Relaxed structures: Na2BaSrAs2

In Na2BaSrAs2, every As atom was replaced by P, Sb or Bi. Each began in the structure of Na2BaSrAs2, and the atoms and the lattice relaxed within its symmetry.

Na2BaSrAs2 (P-4m2), relaxed in PBEsol+D3 (GPAW):
{"group": "P-4m2", "cell": {"a": 5.12, "c": 7.245}, "sites": [["As", "2g", 0, 0.5, 0.7609], ["Ba", "1d", 0, 0, 0.5], ["Na", "1a", 0, 0, 0], ["Na", "1c", 0.5, 0.5, 0.5], ["Sr", "1b", 0.5, 0.5, 0]]}

Na2BaSrAs2 (P-4m2), relaxed in N12 (VASP):
{"group": "P-4m2", "cell": {"a": 5.155, "c": 7.286}, "sites": [["As", "2g", 0, 0.5, 0.7605], ["Ba", "1d", 0, 0, 0.5], ["Na", "1a", 0, 0, 0], ["Na", "1c", 0.5, 0.5, 0.5], ["Sr", "1b", 0.5, 0.5, 0]]}

Na2BaSrAs2 (P-4m2), relaxed in r2SCAN+D3(BJ) (our DFT code):
{"group": "P-4m2", "cell": {"a": 5.157, "c": 7.292}, "sites": [["As", "2g", 0, 0.5, 0.7611], ["Ba", "1d", 0, 0, 0.5], ["Na", "1a", 0, 0, 0], ["Na", "1c", 0.5, 0.5, 0.5], ["Sr", "1b", 0.5, 0.5, 0]]}

Na2BaSrAs2 (P-4m2), relaxed in HISS (our DFT code):
{"group": "P-4m2", "cell": {"a": 5.192, "c": 7.342}, "sites": [["As", "2g", 0, 0.5, 0.7602], ["Ba", "1d", 0, 0, 0.5], ["Na", "1a", 0, 0, 0], ["Na", "1c", 0.5, 0.5, 0.5], ["Sr", "1b", 0.5, 0.5, 0]]}

Na2BaSrP2 (P-4m2), relaxed in PBEsol (VASP):
{"group": "P-4m2", "cell": {"a": 5.03, "c": 7.112}, "sites": [["Ba", "1d", 0, 0, 0.5], ["Na", "1a", 0, 0, 0], ["Na", "1c", 0.5, 0.5, 0.5], ["P", "2g", 0, 0.5, 0.7601], ["Sr", "1b", 0.5, 0.5, 0]]}

Na2BaSrP2 (P-4m2), relaxed in r2SCAN (our DFT code):
{"group": "P-4m2", "cell": {"a": 5.081, "c": 7.185}, "sites": [["Ba", "1d", 0, 0, 0.5], ["Na", "1a", 0, 0, 0], ["Na", "1c", 0.5, 0.5, 0.5], ["P", "2g", 0, 0.5, 0.7611], ["Sr", "1b", 0.5, 0.5, 0]]}

Na2BaSrP2 (P-4m2), relaxed in N12 (VASP):
{"group": "P-4m2", "cell": {"a": 5.012, "c": 7.089}, "sites": [["Ba", "1d", 0, 0, 0.5], ["Na", "1a", 0, 0, 0], ["Na", "1c", 0.5, 0.5, 0.5], ["P", "2g", 0, 0.5, 0.7608], ["Sr", "1b", 0.5, 0.5, 0]]}

Na2BaSrP2 (P-4m2), relaxed in r2SCAN+D3(BJ) (our DFT code):
{"group": "P-4m2", "cell": {"a": 5.046, "c": 7.136}, "sites": [["Ba", "1d", 0, 0, 0.5], ["Na", "1a", 0, 0, 0], ["Na", "1c", 0.5, 0.5, 0.5], ["P", "2g", 0, 0.5, 0.7613], ["Sr", "1b", 0.5, 0.5, 0]]}

Na2BaSrP2 (P-4m2), relaxed in HISS (our DFT code):
{"group": "P-4m2", "cell": {"a": 5.071, "c": 7.171}, "sites": [["Ba", "1d", 0, 0, 0.5], ["Na", "1a", 0, 0, 0], ["Na", "1c", 0.5, 0.5, 0.5], ["P", "2g", 0, 0.5, 0.7604], ["Sr", "1b", 0.5, 0.5, 0]]}

Na2BaSrSb2 (P-4m2), relaxed in PBEsol (VASP):
{"group": "P-4m2", "cell": {"a": 5.444, "c": 7.697}, "sites": [["Ba", "1d", 0, 0, 0.5], ["Na", "1a", 0, 0, 0], ["Na", "1c", 0.5, 0.5, 0.5], ["Sb", "2g", 0, 0.5, 0.7596], ["Sr", "1b", 0.5, 0.5, 0]]}

Na2BaSrSb2 (P-4m2), relaxed in N12 (VASP):
{"group": "P-4m2", "cell": {"a": 5.462, "c": 7.724}, "sites": [["Ba", "1d", 0, 0, 0.5], ["Na", "1a", 0, 0, 0], ["Na", "1c", 0.5, 0.5, 0.5], ["Sb", "2g", 0, 0.5, 0.7601], ["Sr", "1b", 0.5, 0.5, 0]]}

Na2BaSrSb2 (P-4m2), relaxed in r2SCAN+D3(BJ) (our DFT code):
{"group": "P-4m2", "cell": {"a": 5.463, "c": 7.725}, "sites": [["Ba", "1d", 0, 0, 0.5], ["Na", "1a", 0, 0, 0], ["Na", "1c", 0.5, 0.5, 0.5], ["Sb", "2g", 0, 0.5, 0.7607], ["Sr", "1b", 0.5, 0.5, 0]]}

Na2BaSrSb2 (P-4m2), relaxed in HISS (our DFT code):
{"group": "P-4m2", "cell": {"a": 5.501, "c": 7.778}, "sites": [["Ba", "1d", 0, 0, 0.5], ["Na", "1a", 0, 0, 0], ["Na", "1c", 0.5, 0.5, 0.5], ["Sb", "2g", 0, 0.5, 0.7599], ["Sr", "1b", 0.5, 0.5, 0]]}

Na2BaSrBi2 (P-4m2), relaxed in PBEsol (VASP):
{"group": "P-4m2", "cell": {"a": 5.527, "c": 7.814}, "sites": [["Ba", "1d", 0, 0, 0.5], ["Bi", "2g", 0, 0.5, 0.7595], ["Na", "1a", 0, 0, 0], ["Na", "1c", 0.5, 0.5, 0.5], ["Sr", "1b", 0.5, 0.5, 0]]}

Na2BaSrBi2 (P-4m2), relaxed in r2SCAN (our DFT code):
{"group": "P-4m2", "cell": {"a": 5.586, "c": 7.899}, "sites": [["Ba", "1d", 0, 0, 0.5], ["Bi", "2g", 0, 0.5, 0.7603], ["Na", "1a", 0, 0, 0], ["Na", "1c", 0.5, 0.5, 0.5], ["Sr", "1b", 0.5, 0.5, 0]]}

Na2BaSrBi2 (P-4m2), relaxed in PBEsol+D3 (GPAW):
{"group": "P-4m2", "cell": {"a": 5.49, "c": 7.761}, "sites": [["Ba", "1d", 0, 0, 0.5], ["Bi", "2g", 0, 0.5, 0.7604], ["Na", "1a", 0, 0, 0], ["Na", "1c", 0.5, 0.5, 0.5], ["Sr", "1b", 0.5, 0.5, 0]]}

Na2BaSrBi2 (P-4m2), relaxed in N12 (VASP):
{"group": "P-4m2", "cell": {"a": 5.58, "c": 7.886}, "sites": [["Ba", "1d", 0, 0, 0.5], ["Bi", "2g", 0, 0.5, 0.7599], ["Na", "1a", 0, 0, 0], ["Na", "1c", 0.5, 0.5, 0.5], ["Sr", "1b", 0.5, 0.5, 0]]}

Na2BaSrBi2 (P-4m2), relaxed in r2SCAN+D3(BJ) (our DFT code):
{"group": "P-4m2", "cell": {"a": 5.546, "c": 7.841}, "sites": [["Ba", "1d", 0, 0, 0.5], ["Bi", "2g", 0, 0.5, 0.7605], ["Na", "1a", 0, 0, 0], ["Na", "1c", 0.5, 0.5, 0.5], ["Sr", "1b", 0.5, 0.5, 0]]}

Na2BaSrBi2 (P-4m2), relaxed in HISS (our DFT code):
{"group": "P-4m2", "cell": {"a": 5.586, "c": 7.897}, "sites": [["Ba", "1d", 0, 0, 0.5], ["Bi", "2g", 0, 0.5, 0.7597], ["Na", "1a", 0, 0, 0], ["Na", "1c", 0.5, 0.5, 0.5], ["Sr", "1b", 0.5, 0.5, 0]]}

Na2BaSrSb2 (P-4m2), held on the lattice of Na2BaSrAs2, relaxed in HSE06 (our DFT code):
{"group": "P-4m2", "cell": {"a": 5.194, "c": 7.345}, "sites": [["Ba", "1d", 0, 0, 0.5], ["Na", "1a", 0, 0, 0], ["Na", "1c", 0.5, 0.5, 0.5], ["Sb", "2g", 0, 0.5, 0.7611], ["Sr", "1b", 0.5, 0.5, 0]]}

Na2BaSrSb2 (P-4m2), held on the lattice of Na2BaSrAs2, relaxed in PBEsol (VASP):
{"group": "P-4m2", "cell": {"a": 5.147, "c": 7.277}, "sites": [["Ba", "1d", 0, 0, 0.5], ["Na", "1a", 0, 0, 0], ["Na", "1c", 0.5, 0.5, 0.5], ["Sb", "2g", 0, 0.5, 0.7609], ["Sr", "1b", 0.5, 0.5, 0]]}

Na2BaSrSb2 (P-4m2), held on the lattice of Na2BaSrAs2, relaxed in r2SCAN (our DFT code):
{"group": "P-4m2", "cell": {"a": 5.193, "c": 7.343}, "sites": [["Ba", "1d", 0, 0, 0.5], ["Na", "1a", 0, 0, 0], ["Na", "1c", 0.5, 0.5, 0.5], ["Sb", "2g", 0, 0.5, 0.7616], ["Sr", "1b", 0.5, 0.5, 0]]}

Na2BaSrSb2 (P-4m2), held on the lattice of Na2BaSrAs2, relaxed in N12 (VASP):
{"group": "P-4m2", "cell": {"a": 5.155, "c": 7.286}, "sites": [["Ba", "1d", 0, 0, 0.5], ["Na", "1a", 0, 0, 0], ["Na", "1c", 0.5, 0.5, 0.5], ["Sb", "2g", 0, 0.5, 0.7614], ["Sr", "1b", 0.5, 0.5, 0]]}

Na2BaSrSb2 (P-4m2), held on the lattice of Na2BaSrAs2, relaxed in r2SCAN+D3(BJ) (our DFT code):
{"group": "P-4m2", "cell": {"a": 5.157, "c": 7.292}, "sites": [["Ba", "1d", 0, 0, 0.5], ["Na", "1a", 0, 0, 0], ["Na", "1c", 0.5, 0.5, 0.5], ["Sb", "2g", 0, 0.5, 0.7618], ["Sr", "1b", 0.5, 0.5, 0]]}

Na2BaSrSb2 (P-4m2), held on the lattice of Na2BaSrAs2, relaxed in HISS (our DFT code):
{"group": "P-4m2", "cell": {"a": 5.192, "c": 7.342}, "sites": [["Ba", "1d", 0, 0, 0.5], ["Na", "1a", 0, 0, 0], ["Na", "1c", 0.5, 0.5, 0.5], ["Sb", "2g", 0, 0.5, 0.7612], ["Sr", "1b", 0.5, 0.5, 0]]}
